Ca2IrAgC (P4/mmm)

The starting structure is a calculated one from the Alexandria database (agm001610571).

Structure relaxed by r2SCAN in our DFT code. Relaxed separately: the hybrid HSE06 (our DFT code), PBEsol (our DFT code) and the machine-learned potential PET-OMat-S.

Computing times, on virtual CPUs of a shared AMD EPYC server
Method | k-points | One run
r2SCAN (our DFT code) | 7×7×9 | 37 s on 1 CPU
r2SCAN (GPAW) | 7×7×9 | not given
PBEsol (our DFT code) | 7×7×9 | 22 s on 1 CPU
SCAN (VASP) | 7×7×9 | not given
HSE06 (our DFT code) | 6×6×7 | 78 s on 2 CPUs
HSEsol (our DFT code) | 6×6×7 | 66 s on 2 CPUs
PET-OMat-S | n/a | under 1 s on 1 CPU
One run is the wall time to compute the 5-atom cell from scratch, at fixed geometry with those k-points, plus any analysis of its bands, orbitals and charges, which differs between methods.

The formation energy's elemental references include diamond-cubic C. HSE06 tends to make a metal's bands too wide and its moments too large, so a GGA is often nearer to measurement. The density of states is a broadened average over interpolated bands, and can be 20% or more from the value at the Fermi level itself.

data_Ca2IrAgC
_symmetry_space_group_name_H-M 'P4/mmm'
_symmetry_Int_Tables_number 123
_cell_length_a 5.137
_cell_length_b 5.137
_cell_length_c 3.822
_cell_angle_alpha 90
_cell_angle_beta 90
_cell_angle_gamma 90
loop_
_atom_site_label
_atom_site_fract_x
_atom_site_fract_y
_atom_site_fract_z
C1 0 0 0.5
Ca1 0 0.5 0.5
Ag1 0.5 0.5 0
Ir1 0 0 0

Property | r2SCAN | HSE06 | PBEsol | PET-OMat-S
Formation energy (eV/atom) | −0.368 | −0.297 | −0.263 | −0.316
Volume per atom (Å³) | 20.17 | 20.44 | 19.60 | 20.56
Bulk modulus (GPa) | n/a | 79 | 83 | 74
Density of states at E_F (states/eV per atom) | 0.33 | 0.33 | 0.36 | n/a
Shear modulus (GPa) | n/a | 44 | 45 | 39
Debye temperature from elasticity (K) | n/a | 318 | 319 | 299
Highest phonon at Γ (cm⁻¹) | n/a | 787 | 817 | 785

It has no band gap in r2SCAN. It has none in HSE06 or HSEsol either.

At 0 K, PBEsol finds a vibration that is very soft or unstable, though HSE06 finds no imaginary vibration at the zone centre.